Relaxed structures: In3AlN3As

In In3AlN3As, one As atom in 4 was replaced by S or Sn. All runs used one cell of 32 atoms, in which the atoms and the lattice relaxed.

In3AlN3As (P3m1), relaxed in r2SCAN+rVV10:
{"group": "P3m1", "cell": {"a": 3.635, "c": 11.846}, "sites": [["Al", "1c", "2/3", "1/3", 0.2108], ["As", "1b", "1/3", "2/3", 0.3013], ["In", "1b", "1/3", "2/3", 0.5232], ["In", "1b", "1/3", "2/3", 0.9971], ["In", "1c", "2/3", "1/3", 0.7609], ["N", "1b", "1/3", "2/3", 0.8152], ["N", "1c", "2/3", "1/3", 0.0531], ["N", "1c", "2/3", "1/3", 0.5783]]}

S substituting for As in In3AlN3As (P3m1), 1 in 4, relaxed in r2SCAN:
{"group": "P3m1", "cell": {"a": 7.281, "c": 11.891}, "sites": [["Al", "1c", "2/3", "1/3", 0.2094], ["Al", "3d", 0.1676, 0.3351, 0.2118], ["As", "3d", 0.5014, 0.0027, 0.3009], ["In", "1a", 0, 0, 0.5305], ["In", "1a", 0, 0, 0.9948], ["In", "1c", "2/3", "1/3", 0.7619], ["In", "3d", 0.0003, 0.5002, 0.9977], ["In", "3d", 0.1674, 0.3347, 0.7605], ["In", "3d", 0.501, 0.002, 0.5231], ["N", "1a", 0, 0, 0.8133], ["N", "1c", "2/3", "1/3", 0.0528], ["N", "1c", "2/3", "1/3", 0.5794], ["N", "3d", 0.0008, 0.5004, 0.8159], ["N", "3d", 0.1653, 0.3306, 0.0557], ["N", "3d", 0.1666, 0.3333, 0.5763], ["S", "1a", 0, 0, 0.2919]]}

S substituting for As in In3AlN3As (P3m1), 1 in 4, relaxed in PBEsol:
{"group": "P3m1", "cell": {"a": 7.257, "c": 11.878}, "sites": [["Al", "1c", "2/3", "1/3", 0.2085], ["Al", "3d", 0.1676, 0.3351, 0.2118], ["As", "3d", 0.5017, 0.0034, 0.3022], ["In", "1a", 0, 0, 0.5297], ["In", "1a", 0, 0, 0.9946], ["In", "1c", "2/3", "1/3", 0.7622], ["In", "3d", 0.0006, 0.5003, 0.9974], ["In", "3d", 0.1672, 0.3345, 0.7603], ["In", "3d", 0.501, 0.0021, 0.5236], ["N", "1a", 0, 0, 0.8133], ["N", "1c", "2/3", "1/3", 0.0514], ["N", "1c", "2/3", "1/3", 0.5798], ["N", "3d", 0.001, 0.5005, 0.8157], ["N", "3d", 0.1653, 0.3306, 0.055], ["N", "3d", 0.1666, 0.3332, 0.5763], ["S", "1a", 0, 0, 0.2935]]}

S substituting for As in In3AlN3As (P3m1), 1 in 4, relaxed in r2SCAN+rVV10:
{"group": "P3m1", "cell": {"a": 7.259, "c": 11.856}, "sites": [["Al", "1c", "2/3", "1/3", 0.2092], ["Al", "3d", 0.1676, 0.3352, 0.212], ["As", "3d", 0.5015, 0.0029, 0.3015], ["In", "1a", 0, 0, 0.5296], ["In", "1a", 0, 0, 0.9946], ["In", "1c", "2/3", "1/3", 0.7621], ["In", "3d", 0.0005, 0.5002, 0.9976], ["In", "3d", 0.1673, 0.3346, 0.7603], ["In", "3d", 0.501, 0.002, 0.5233], ["N", "1a", 0, 0, 0.8132], ["N", "1c", "2/3", "1/3", 0.0524], ["N", "1c", "2/3", "1/3", 0.5795], ["N", "3d", 0.0009, 0.5005, 0.8156], ["N", "3d", 0.1653, 0.3306, 0.0557], ["N", "3d", 0.1666, 0.3331, 0.5761], ["S", "1a", 0, 0, 0.2928]]}

Sn substituting for As in In3AlN3As (P3m1), 1 in 4, relaxed in r2SCAN:
{"group": "P3m1", "cell": {"a": 7.263, "c": 12.174}, "sites": [["Al", "1c", "2/3", "1/3", 0.208], ["Al", "3d", 0.1752, 0.3504, 0.2005], ["As", "3d", 0.5009, 0.0019, 0.3021], ["In", "1a", 0, 0, 0.5366], ["In", "1a", 0, 0, 0.9961], ["In", "1c", "2/3", "1/3", 0.7575], ["In", "3d", 0.0023, 0.5011, 0.5266], ["In", "3d", 0.1673, 0.3345, 0.7629], ["In", "3d", 0.5017, 0.0035, 0.9919], ["N", "1a", 0, 0, 0.8175], ["N", "1c", "2/3", "1/3", 0.0543], ["N", "1c", "2/3", "1/3", 0.5777], ["N", "3d", 0.1688, 0.3376, 0.5847], ["N", "3d", 0.1688, 0.3376, 0.0487], ["N", "3d", 0.5013, 0.0026, 0.8154], ["Sn", "1a", 0, 0, 0.3139]]}

Sn substituting for As in In3AlN3As (P3m1), 1 in 4, relaxed in PBEsol:
{"group": "P3m1", "cell": {"a": 7.219, "c": 12.221}, "sites": [["Al", "1c", "2/3", "1/3", 0.2064], ["Al", "3d", 0.1764, 0.3527, 0.1991], ["As", "3d", 0.5014, 0.0029, 0.3042], ["In", "1a", 0, 0, 0.5375], ["In", "1a", 0, 0, 0.9952], ["In", "1c", "2/3", "1/3", 0.7574], ["In", "3d", 0.0022, 0.5011, 0.5278], ["In", "3d", 0.1672, 0.3343, 0.7627], ["In", "3d", 0.5017, 0.0034, 0.9908], ["N", "1a", 0, 0, 0.8175], ["N", "1c", "2/3", "1/3", 0.0532], ["N", "1c", "2/3", "1/3", 0.5786], ["N", "3d", 0.1686, 0.3373, 0.5852], ["N", "3d", 0.1688, 0.3375, 0.0477], ["N", "3d", 0.5013, 0.0026, 0.8153], ["Sn", "1a", 0, 0, 0.3153]]}

Sn substituting for As in In3AlN3As (P3m1), 1 in 4, relaxed in r2SCAN+rVV10:
{"group": "P3m1", "cell": {"a": 7.238, "c": 12.145}, "sites": [["Al", "1c", "2/3", "1/3", 0.2082], ["Al", "3d", 0.1751, 0.3501, 0.2004], ["As", "3d", 0.5009, 0.0017, 0.3027], ["In", "1a", 0, 0, 0.5371], ["In", "1a", 0, 0, 0.9959], ["In", "1c", "2/3", "1/3", 0.7572], ["In", "3d", 0.0023, 0.5012, 0.5265], ["In", "3d", 0.1673, 0.3346, 0.7629], ["In", "3d", 0.5018, 0.0036, 0.9918], ["N", "1a", 0, 0, 0.8172], ["N", "1c", "2/3", "1/3", 0.0544], ["N", "1c", "2/3", "1/3", 0.5776], ["N", "3d", 0.1688, 0.3376, 0.0484], ["N", "3d", 0.1689, 0.3378, 0.5847], ["N", "3d", 0.5014, 0.0028, 0.8152], ["Sn", "1a", 0, 0, 0.3146]]}
